Relaxed structures: Au3AgZn2

In Au3AgZn2, a fraction x of the Ag atoms was replaced by Li. Every composition used one cell of 12 atoms with 2 of these sites, and the atoms and the lattice relaxed.

Au3AgZn2 (P4/mmm), relaxed in r2SCAN (our DFT code) (doubtful: the k-mesh, or the interpolation on it, may be too coarse):
{"group": "P4/mmm", "cell": {"a": 3.109, "c": 10.074}, "sites": [["Ag", "1a", 0, 0, 0], ["Au", "1d", 0.5, 0.5, 0.5], ["Au", "2h", 0.5, 0.5, 0.1867], ["Zn", "2g", 0, 0, 0.3386]]}

Au3AgZn2 (P4/mmm), relaxed in PBEsol (Quantum ESPRESSO) (doubtful: the k-mesh, or the interpolation on it, may be too coarse):
{"group": "P4/mmm", "cell": {"a": 3.083, "c": 9.955}, "sites": [["Ag", "1a", 0, 0, 0], ["Au", "1d", 0.5, 0.5, 0.5], ["Au", "2h", 0.5, 0.5, 0.1849], ["Zn", "2g", 0, 0, 0.338]]}

Au3AgZn2 (P4/mmm), relaxed in AM05 (SIESTA) (doubtful: the k-mesh, or the interpolation on it, may be too coarse):
{"group": "P4/mmm", "cell": {"a": 3.101, "c": 9.946}, "sites": [["Ag", "1a", 0, 0, 0], ["Au", "1d", 0.5, 0.5, 0.5], ["Au", "2h", 0.5, 0.5, 0.1838], ["Zn", "2g", 0, 0, 0.3383]]}

Au6LiAgZn4 (I4/mmm), relaxed in PBEsol (Quantum ESPRESSO) (doubtful: the k-mesh, or the interpolation on it, may be too coarse):
{"group": "I4/mmm", "cell": {"a": 4.338, "c": 19.782}, "sites": [["Ag", "2b", 0, 0, 0.5], ["Au", "4d", 0, 0.5, 0.25], ["Au", "8g", 0, 0.5, 0.0895], ["Li", "2a", 0, 0, 0], ["Zn", "4e", 0, 0, 0.1681], ["Zn", "4e", 0, 0, 0.3327]]}

Au6LiAgZn4 (I4/mmm), relaxed in AM05 (SIESTA) (doubtful: the k-mesh, or the interpolation on it, may be too coarse):
{"group": "I4/mmm", "cell": {"a": 4.364, "c": 19.717}, "sites": [["Ag", "2b", 0, 0, 0.5], ["Au", "4d", 0, 0.5, 0.25], ["Au", "8g", 0, 0.5, 0.0883], ["Li", "2a", 0, 0, 0], ["Zn", "4e", 0, 0, 0.1684], ["Zn", "4e", 0, 0, 0.3326]]}

Au3LiZn2 (P4/mmm), relaxed in r2SCAN (our DFT code) (doubtful: the k-mesh, or the interpolation on it, may be too coarse):
{"group": "P4/mmm", "cell": {"a": 3.146, "c": 9.28}, "sites": [["Au", "1d", 0.5, 0.5, 0.5], ["Au", "2h", 0.5, 0.5, 0.163], ["Li", "1a", 0, 0, 0], ["Zn", "2g", 0, 0, 0.3277]]}

Au3LiZn2 (P4/mmm), relaxed in PBEsol (Quantum ESPRESSO) (doubtful: the k-mesh, or the interpolation on it, may be too coarse):
{"group": "P4/mmm", "cell": {"a": 3.118, "c": 9.203}, "sites": [["Au", "1d", 0.5, 0.5, 0.5], ["Au", "2h", 0.5, 0.5, 0.1619], ["Li", "1a", 0, 0, 0], ["Zn", "2g", 0, 0, 0.3276]]}

Au3LiZn2 (P4/mmm), relaxed in AM05 (SIESTA) (doubtful: the k-mesh, or the interpolation on it, may be too coarse):
{"group": "P4/mmm", "cell": {"a": 3.116, "c": 9.294}, "sites": [["Au", "1d", 0.5, 0.5, 0.5], ["Au", "2h", 0.5, 0.5, 0.1609], ["Li", "1a", 0, 0, 0], ["Zn", "2g", 0, 0, 0.3288]]}
